Magnetic moments of Co7P5As2 (Cmc21)

The starting structure is that of NiP (Cmc21), with Ni replaced by Co, and the P on one of its sites replaced by As.

Method
VASP relaxed the atoms and the lattice in PBE, with PBE PAW potentials (P, Co, As), a 520 eV cutoff, Gaussian smearing of 0.1 eV and 5×5×5 k-points along the computed cell's own vectors. The spins are collinear and spin–orbit coupling is left out, so no moment has an orbital part. An atom's moment is the part within a sphere round it, so the atoms' moments needn't add up to the cell's.

Computing times, on virtual CPUs of a shared Intel Xeon server
Method | k-points | Work | Runs | Total CPU time
PBE (VASP) | 5×5×5 | 1 cell of 28 atoms, relaxed | 5 | 5.7 h
A total includes any relaxation, mostly from another method's geometry, and further runs for band edges, spin states, other properties or references, whose cells and meshes can differ.

The PBE formation energy is against the pure elements, each relaxed by the same method, and has no fitted corrections. In a test on known compounds, such values lay typically 0.05 eV per atom from measured enthalpies, and over 0.18 in one case of ten. It doesn't show whether the crystal is stable against other compounds.

Results
Property | Method and value
Net spin moment of the 28-atom cell | PBE gives 0.00 μB
Formation energy | PBE gives −0.451 eV/atom
Volume | PBE gives 12.51 Å³ per atom

In PBE the state given has no atom with a moment of 0.1 μB or more, and no gap or one of under 0.1 eV. Its spins started with sizes of 2.5 μB on Co. The crystal was first relaxed from a start with parallel spins, and two other patterns of signs were then tried at that geometry. Both ended with much the same moments as the first. An order that wasn't tried may lie lower. The relaxation kept the symmetry of the atoms and their starting spins. Any distortions of under 0.02 Å were then averaged out.

Structure
The crystal is orthorhombic, Cmc21 (No. 36), with a = 23.705 Å, b = 5.955 Å, c = 4.964 Å. These and the sites are of the conventional cell, and the computed one has 28 atoms.

Element | Site | Position | Spin moment in PBE (μB)
P | 8b | 0.0698, 0.1783, 0.1277 | 0.00
P | 8b | 0.3614, 0.1854, 0.0900 | 0.00
P | 4a | 0, 0.6920, 0.2183 | 0.00
Co | 8b | 0.0600, 0.4571, 0.4303 | 0.00
Co | 8b | 0.1409, 0.0381, 0.8958 | 0.00
Co | 8b | 0.3004, 0.0436, 0.3751 | 0.00
Co | 4a | 0, 0.0396, 0.3990 | 0.00
As | 8b | 0.2145, 0.1751, 0.1905 | 0.00